Crystal record: Mo7Rh (Amm2)

Mo7Rh was modelled from Ru7Rh (Amm2; itself made from Ru by substitution) by replacing Ru by Mo.

Method
We optimised the atoms and lattice with plane-wave PBEsol in VASP, keeping the symmetry. We then ran SCAN (VASP) on the result. For comparison we relaxed it with the machine-learned potential MACE-MPA-0.

Computing times, on virtual CPUs of a shared Intel Xeon server
Method | k-points | One run
PBEsol (VASP) | 13×6×6 | 2.6 min on 2 CPUs
SCAN (VASP) | 13×6×6 | 6.8 min on 4 CPUs
MACE-MPA-0 | n/a | under 1 s on 1 CPU
One run is the wall time to compute the 8-atom cell from scratch, at fixed geometry with those k-points, plus any analysis of its bands, orbitals and charges, which differs between methods.

A machine-learned potential finds that this structure, once disturbed, distorts and gains at least 117 meV per atom. The density of states is a broadened average over interpolated bands, and can be 20% or more from the value at the Fermi level itself.

Properties
Formation energy (eV/atom): PBEsol gives 0.233, MACE-MPA-0 gives 0.233
Volume per atom (Å³): PBEsol gives 15.27, MACE-MPA-0 gives 15.73
Density of states at E_F (states/eV per atom): PBEsol gives 0.99, SCAN gives 0.91

It has no band gap in PBEsol, and the states at the Fermi level are mainly Mo d.

Stability
At 0 K, MACE-MPA-0 finds it unstable, with imaginary vibration at the zone centre (down to 96i cm⁻¹). In PBEsol it is unstable against its elements.

Structure
The crystal is orthorhombic (Amm2). Its primitive cell in POSCAR format:
Mo7Rh
1.0
0 2.5984 0
5.1009 0 4.6098
5.1009 0 -4.6098
Mo Rh
7 1
Direct
0.5 0.552 0.0477
0 0.7055 0.7055
0 0.8054 0.2907
0.5 0.0477 0.552
0 0.1929 0.1929
0 0.2907 0.8054
0.5 0.4505 0.4505
0.5 0.9553 0.9553